Relaxed structures: Y6PSe3S2

Films of Y6PSe3S2 with (010) faces were cut to different thicknesses. Each has the bulk's composition, and bare surfaces. Indices refer to the conventional cell of the ordered crystal (C2/m). On the hexagonal axes of the simpler crystal in which P and S aren't told apart, (010) is of the type {11-20}. The in-plane lattice was held at the bulk's, and all atoms relaxed.

Y6PSe3S2 (C2/m), relaxed in PBEsol:
{"group": "C2/m", "cell": {"a": 6.819, "b": 11.808, "c": 6.943, "beta": 109.09}, "sites": [["P", "2a", 0, 0, 0], ["S", "4g", 0, 0.3334, 0], ["Se", "2d", 0, 0.5, 0.5], ["Se", "4h", 0, 0.1674, 0.5], ["Y", "4i", 0.2457, 0.5, 0.2276], ["Y", "8j", 0.2409, 0.1651, 0.2273]]}

Y6PSe3S2 (C2/m), relaxed in r2SCAN+rVV10:
{"group": "C2/m", "cell": {"a": 6.884, "b": 11.924, "c": 7.001, "beta": 109.12}, "sites": [["P", "2a", 0, 0, 0], ["S", "4g", 0, 0.3335, 0], ["Se", "2d", 0, 0.5, 0.5], ["Se", "4h", 0, 0.1679, 0.5], ["Y", "4i", 0.2475, 0.5, 0.2269], ["Y", "8j", 0.2396, 0.1642, 0.2266]]}

The (010) surface of Y6PSe3S2 (C2/m), 5.9 Å film, relaxed in r2SCAN:
12
Lattice="7.0272 -0.0024 0 -2.26 6.5276 0 0 0 16.9524" pbc="T T F"
Se 2.384 3.263 6.351
S 0 0 6.51
Y 4.805 1.658 6.674
Y -0.038 4.867 6.674
Se 3.514 -0.001 8.476
Y 1.119 1.656 8.476
P -1.13 3.264 8.476
Y 3.648 4.869 8.476
Y 4.805 1.658 10.278
Y -0.038 4.867 10.278
S 0 0 10.442
Se 2.384 3.263 10.601

The (010) surface of Y6PSe3S2 (C2/m), 5.9 Å film, relaxed in PBEsol:
12
Lattice="6.9425 0 0 -2.2306 6.4438 0 0 0 16.9524" pbc="T T F"
Se 2.356 3.222 6.359
S 0 0 6.521
Y 4.743 1.629 6.689
Y -0.031 4.815 6.689
Se 3.471 0 8.476
Y 1.114 1.631 8.476
P -1.115 3.222 8.476
Y 3.598 4.813 8.476
Y 4.743 1.629 10.264
Y -0.031 4.815 10.264
S 0 0 10.432
Se 2.356 3.222 10.593

The (010) surface of Y6PSe3S2 (C2/m), 5.9 Å film, relaxed in r2SCAN+rVV10:
12
Lattice="7.0007 -0.0032 0 -2.2523 6.5046 0 0 0 16.9524" pbc="T T F"
Se 2.374 3.251 6.354
S 0 0 6.513
Y 4.785 1.651 6.666
Y -0.036 4.85 6.666
Se 3.5 -0.002 8.476
Y 1.119 1.648 8.476
P -1.126 3.252 8.476
Y 3.629 4.853 8.476
Y 4.785 1.651 10.286
Y -0.036 4.85 10.286
S 0 0 10.44
Se 2.374 3.251 10.598

The (010) surface of Y6PSe3S2 (C2/m), 11.8 Å film, relaxed in r2SCAN:
24
Lattice="7.0272 -0.0024 0 -2.26 6.5276 0 0 0 22.8564" pbc="T T F"
Se 2.384 3.263 6.293
S 0 0 6.416
Y 4.818 1.684 6.65
Y -0.05 4.841 6.65
Y 1.077 1.647 8.345
Y 3.69 4.878 8.345
Se 3.514 -0.001 8.451
P -1.13 3.264 8.467
S 0 0 10.396
Y 4.836 1.701 10.382
Se 2.384 3.263 10.431
Y -0.069 4.825 10.382
Se 3.514 -0.001 12.426
Y 1.061 1.561 12.474
S -1.13 3.264 12.46
Y 3.706 4.964 12.474
P 0 0 14.389
Se 2.384 3.263 14.405
Y 4.82 1.614 14.511
Y -0.053 4.911 14.511
Y 1.08 1.577 16.206
Y 3.688 4.948 16.206
S -1.13 3.264 16.44
Se 3.514 -0.001 16.563

The (010) surface of Y6PSe3S2 (C2/m), 11.8 Å film, relaxed in PBEsol:
24
Lattice="6.9425 0 0 -2.2306 6.4438 0 0 0 22.8564" pbc="T T F"
Se 2.356 3.222 6.352
S 0 0 6.47
Y 4.738 1.632 6.715
Y -0.026 4.812 6.715
Y 1.075 1.614 8.402
Y 3.637 4.829 8.402
Se 3.471 0 8.523
P -1.115 3.222 8.495
S 0 0 10.407
Y 4.776 1.672 10.419
Se 2.356 3.222 10.438
Y -0.064 4.772 10.419
Se 3.471 0 12.418
Y 1.052 1.55 12.437
S -1.115 3.222 12.449
Y 3.66 4.894 12.437
Se 2.356 3.222 14.333
P 0 0 14.361
Y 4.753 1.608 14.455
Y -0.041 4.836 14.455
Y 1.089 1.59 16.141
Y 3.623 4.854 16.141
S -1.115 3.222 16.387
Se 3.471 0 16.504

The (010) surface of Y6PSe3S2 (C2/m), 11.8 Å film, relaxed in r2SCAN+rVV10:
24
Lattice="7.0007 -0.0032 0 -2.2523 6.5046 0 0 0 22.8564" pbc="T T F"
Se 2.374 3.251 6.307
S 0 0 6.427
Y 4.793 1.669 6.655
Y -0.044 4.832 6.655
Y 1.077 1.638 8.361
Y 3.671 4.864 8.361
Se 3.5 -0.002 8.468
P -1.126 3.252 8.471
S 0 0 10.399
Y 4.816 1.691 10.391
Se 2.374 3.251 10.434
Y -0.067 4.81 10.391
Se 3.5 -0.002 12.422
Y 1.059 1.558 12.465
S -1.126 3.252 12.457
Y 3.69 4.943 12.465
P 0 0 14.385
Se 2.374 3.251 14.388
Y 4.797 1.612 14.495
Y -0.049 4.89 14.495
Y 1.082 1.58 16.201
Y 3.666 4.922 16.201
S -1.126 3.252 16.429
Se 3.5 -0.002 16.549

The (010) surface of Y6PSe3S2 (C2/m), 17.7 Å film, relaxed in r2SCAN:
36
Lattice="7.0272 -0.0024 0 -2.26 6.5276 0 0 0 28.7604" pbc="T T F"
Se 2.384 3.263 6.259
S 0 0 6.377
Y 4.819 1.682 6.613
Y -0.052 4.843 6.613
Y 1.07 1.647 8.31
Y 3.697 4.879 8.31
Se 3.514 -0.001 8.407
P -1.13 3.264 8.421
Y 4.84 1.703 10.343
Y -0.073 4.822 10.343
S 0 0 10.361
Se 2.384 3.263 10.4
Se 3.514 -0.001 12.375
Y 1.056 1.564 12.437
S -1.13 3.264 12.387
Y 3.711 4.961 12.437
P 0 0 14.38
Y 4.863 1.636 14.38
Se 2.384 3.263 14.38
Y -0.096 4.889 14.38
Y 1.056 1.564 16.323
Y 3.711 4.961 16.323
Se 3.514 -0.001 16.386
S -1.13 3.264 16.373
S 0 0 18.4
Y 4.84 1.703 18.417
Se 2.384 3.263 18.36
Y -0.073 4.822 18.417
P -1.13 3.264 20.339
Se 3.514 -0.001 20.353
Y 1.07 1.647 20.451
Y 3.697 4.879 20.451
Y 4.819 1.682 22.148
Y -0.052 4.843 22.148
S 0 0 22.384
Se 2.384 3.263 22.502

The (010) surface of Y6PSe3S2 (C2/m), 17.7 Å film, relaxed in PBEsol:
36
Lattice="6.9425 0 0 -2.2306 6.4438 0 0 0 28.7604" pbc="T T F"
Se 2.356 3.222 6.358
S 0 0 6.472
Y 4.743 1.636 6.72
Y -0.031 4.808 6.72
Y 1.07 1.615 8.404
Y 3.642 4.829 8.404
Se 3.471 0 8.515
P -1.115 3.222 8.494
S 0 0 10.415
Y 4.78 1.673 10.42
Y -0.068 4.77 10.42
Se 2.356 3.222 10.451
Se 3.471 0 12.409
Y 1.049 1.556 12.446
S -1.115 3.222 12.417
Y 3.663 4.888 12.446
P 0 0 14.38
Y 4.789 1.631 14.38
Se 2.356 3.222 14.38
Y -0.077 4.813 14.38
Y 1.049 1.556 16.315
S -1.115 3.222 16.343
Y 3.663 4.888 16.315
Se 3.471 0 16.351
S 0 0 18.345
Y 4.78 1.673 18.341
Se 2.356 3.222 18.31
Y -0.068 4.77 18.341
Se 3.471 0 20.245
P -1.115 3.222 20.266
Y 1.07 1.615 20.356
Y 3.642 4.829 20.356
Y 4.743 1.636 22.041
Y -0.031 4.808 22.041
S 0 0 22.288
Se 2.356 3.222 22.402

The (010) surface of Y6PSe3S2 (C2/m), 17.7 Å film, relaxed in r2SCAN+rVV10:
36
Lattice="7.0007 -0.0032 0 -2.2523 6.5046 0 0 0 28.7604" pbc="T T F"
Se 2.374 3.251 6.282
S 0 0 6.398
Y 4.794 1.669 6.627
Y -0.046 4.833 6.627
Y 1.072 1.637 8.335
Y 3.677 4.864 8.335
Se 3.5 -0.002 8.433
P -1.126 3.252 8.435
S 0 0 10.374
Y 4.82 1.693 10.361
Se 2.374 3.251 10.414
Y -0.071 4.808 10.361
Se 3.5 -0.002 12.382
Y 1.055 1.561 12.439
S -1.126 3.252 12.395
Y 3.694 4.94 12.439
P 0 0 14.38
Y 4.838 1.632 14.38
Se 2.374 3.251 14.38
Y -0.09 4.869 14.38
Y 1.055 1.561 16.321
Y 3.694 4.94 16.321
Se 3.5 -0.002 16.379
S -1.126 3.252 16.366
Se 2.374 3.251 18.347
S 0 0 18.387
Y 4.82 1.693 18.399
Y -0.071 4.808 18.399
Se 3.5 -0.002 20.328
P -1.126 3.252 20.325
Y 1.072 1.637 20.426
Y 3.677 4.864 20.426
Y 4.794 1.669 22.134
Y -0.046 4.833 22.134
S 0 0 22.363
Se 2.374 3.251 22.478
